Crystal record: SrZn2Ga2 (P4/nmm)

SrZn2Ga2 was derived from BaZn2Ga2 (P4/nmm; itself made from BaZn2Sn2 by substitution) by replacing Ba by Sr.

VASP relaxed the cell in PBE, with PBE PAW potentials (Zn, Ga_d, Sr_sv), a 450 eV cutoff, Gaussian smearing of 0.1 eV. A copy was also relaxed with the machine-learned potential SevenNet-l3i5.

Computing times, on virtual CPUs of a shared server
Method | k-points | One run
PBE (VASP) | 8×8×3 | not given
rSCAN (GPAW) | 8×8×3 | 2.3 min on 8 CPUs
SevenNet-l3i5 | n/a | under 1 s on 1 CPU
One run is the wall time to compute the 10-atom cell from scratch, at fixed geometry with those k-points, plus any analysis of its bands, orbitals and charges, which differs between methods.

The density of states is a broadened average over interpolated bands, and can be 20% or more from the value at the Fermi level itself.

Tetragonal, P4/nmm (No. 129, origin choice 1), with a = 4.359 Å, c = 11.002 Å
Zn 2c (0, 1/2, 0.3640), 2a (0, 0, 0)
Ga 2c (0, 1/2, 0.1311), 2b (0, 0, 1/2)
Sr 2c (1/2, 0, 0.2473)

Property | PBE | SevenNet-l3i5
Formation energy (eV/atom) | −0.354 | −0.364
Volume per atom (Å³) | 20.91 | 20.93
Bulk modulus (GPa) | n/a | 50
Density of states at E_F (states/eV per atom) | 0.36 | n/a

It has no band gap in PBE, and the states at the Fermi level are mainly Ga p and Zn p.

At 0 K, SevenNet-l3i5 finds no imaginary vibration in a supercell of 40 atoms.